Au2Ag12In5 (C2/m)

The starting structure is a calculated one from the Alexandria database (agm003370367).

The DFT code relaxed the cell in PBEsol, with the DFT code's soft PAW datasets, plane waves to 420 eV, Gaussian smearing of 0.1 eV. That geometry also served for the hybrid HSE06. A copy was also relaxed with the machine-learned potential PET-OMat-S.

Computing times, on virtual CPUs of a shared Intel Xeon server
Method | k-points | One run
PBEsol | 5×5×5 | 2.7 min on 2 CPUs
r2SCAN | 5×5×5 | 80 s on 2 CPUs
HSE06 | 5×5×5 | 1.8 min on 16 CPUs
PET-OMat-S | n/a | under 1 s on 1 CPU
One run is the wall time to compute the 19-atom cell from scratch, at fixed geometry with those k-points, plus any analysis of its bands, orbitals and charges, which differs between methods.

PBEsol: This metal's shear constants change too much with the k-mesh or smearing to give. HSE06 tends to make a metal's bands too wide and its moments too large, so a GGA is often nearer to measurement. The density of states is a broadened average over interpolated bands, and can be 20% or more from the value at the Fermi level itself.

The crystal is monoclinic (C2/m). Its primitive cell in POSCAR format:
Au2Ag12In5
1.0
6.5308 -3.8539 0.0182
6.5308 3.8539 0.0182
-0.0917 0 6.988
Ag In Au
12 5 2
Direct
0.0976 0.0976 0.1047
0.9024 0.9024 0.8953
0.4446 0.4446 0.3293
0.5554 0.5554 0.6707
0.8234 0.4166 0.3493
0.1766 0.5834 0.6507
0.5834 0.1766 0.6507
0.4166 0.8234 0.3493
0.9732 0.3402 0.7568
0.0268 0.6598 0.2432
0.6598 0.0268 0.2432
0.3402 0.9732 0.7568
0 0 0.5
0.2406 0.2406 0.4217
0.7594 0.7594 0.5783
0.3106 0.3106 0.9803
0.6894 0.6894 0.0197
0.6917 0.3083 0
0.3083 0.6917 0

Property | Method and value
Formation energy (eV/atom) | PBEsol gives −0.024, PET-OMat-S gives −0.025
Volume per atom (Å³) | PBEsol gives 18.51, PET-OMat-S gives 19.90
Bulk modulus (GPa) | PBEsol gives 98, PET-OMat-S gives 70
Density of states within 0.4 eV of E_F (states/eV per atom) | PBEsol gives 0.27, HSE06 gives 0.22

It has no band gap in PBEsol. It has none in HSE06 either.

At 0 K, PBEsol finds no imaginary vibration at the zone centre.